Relaxed structures: SnGe3

In SnGe3, one Ge atom in 21 (next to 1 Ge and 3 Sn) was replaced by As or In. All runs used one cell of 28 atoms, in which the atoms and the lattice relaxed.

As substituting for Ge (next to 1 Ge and 3 Sn) in SnGe3 (R3m), 1 in 21, relaxed in PBE:
{"group": "R3", "cell": {"a": 11.241, "c": 20.908}, "sites": [["As", "3a", 0, 0, 0.8083], ["Ge", "3a", 0, 0, 0.2993], ["Ge", "3a", 0, 0, 0.9302], ["Ge", "9b", 0.0464, 0.8084, 0.4756], ["Ge", "9b", 0.0476, 0.8092, 0.5951], ["Ge", "9b", 0.0484, 0.8087, 0.9654], ["Ge", "9b", 0.1427, 0.4293, 0.9291], ["Ge", "9b", 0.1438, 0.4299, 0.2982], ["Ge", "9b", 0.1453, 0.4289, 0.8095], ["Sn", "3a", 0, 0, 0.4282], ["Sn", "9b", 0.0496, 0.8114, 0.0945], ["Sn", "9b", 0.1393, 0.4246, 0.4274]]}

In substituting for Ge (next to 1 Ge and 3 Sn) in SnGe3 (R3m), 1 in 21, relaxed in PBE:
{"group": "R3", "cell": {"a": 11.241, "c": 21.054}, "sites": [["Ge", "3a", 0, 0, 0.3635], ["Ge", "3a", 0, 0, 0.7267], ["Ge", "9b", 0.0478, 0.809, 0.3963], ["Ge", "9b", 0.0479, 0.8112, 0.905], ["Ge", "9b", 0.049, 0.8104, 0.024], ["Ge", "9b", 0.1412, 0.4252, 0.7264], ["Ge", "9b", 0.1419, 0.4298, 0.2364], ["Ge", "9b", 0.144, 0.4281, 0.3553], ["In", "3a", 0, 0, 0.2398], ["Sn", "3a", 0, 0, 0.8561], ["Sn", "9b", 0.0459, 0.8061, 0.5242], ["Sn", "9b", 0.1373, 0.4206, 0.8537]]}
